Relaxed structures: Sc3GaN4

The Sc and Ga atoms of Sc3GaN4 were arranged in different patterns on the sites that they share. All patterns used one cell of 16 atoms with 8 of these sites, and the atoms and the lattice relaxed.

Sc3GaN4 (Pmmm), relaxed in PBEsol:
{"group": "Pmmm", "cell": {"a": 3.123, "b": 4.452, "c": 6.193}, "sites": [["Ga", "1f", 0.5, 0.5, 0], ["N", "1b", 0.5, 0, 0], ["N", "1d", 0.5, 0, 0.5], ["N", "2r", 0, 0.5, 0.2437], ["Sc", "1h", 0.5, 0.5, 0.5], ["Sc", "2q", 0, 0, 0.2455]]}

Sc3GaN4 (Fmmm), relaxed in PBEsol:
{"group": "Fmmm", "cell": {"a": 6.226, "b": 8.876, "c": 12.495}, "sites": [["Ga", "8i", 0, 0, 0.3782], ["N", "8d", 0.25, 0, 0.25], ["N", "8g", 0.2406, 0, 0.5], ["N", "16m", 0, 0.2481, 0.1251], ["Sc", "8e", 0.25, 0.25, 0], ["Sc", "8f", 0.25, 0.25, 0.25], ["Sc", "8i", 0, 0, 0.127]]}

Sc3GaN4 (C2/c), relaxed in PBEsol:
{"group": "C2/c", "cell": {"a": 6.252, "b": 12.508, "c": 5.384, "beta": 125.15}, "sites": [["Ga", "4e", 0, 0.3124, 0.25], ["N", "8f", 0.2493, 0.438, 0.2489], ["N", "8f", 0.2498, 0.3105, 0.7449], ["Sc", "4e", 0, 0.0642, 0.25], ["Sc", "4e", 0, 0.1881, 0.75], ["Sc", "4e", 0, 0.4372, 0.75]]}
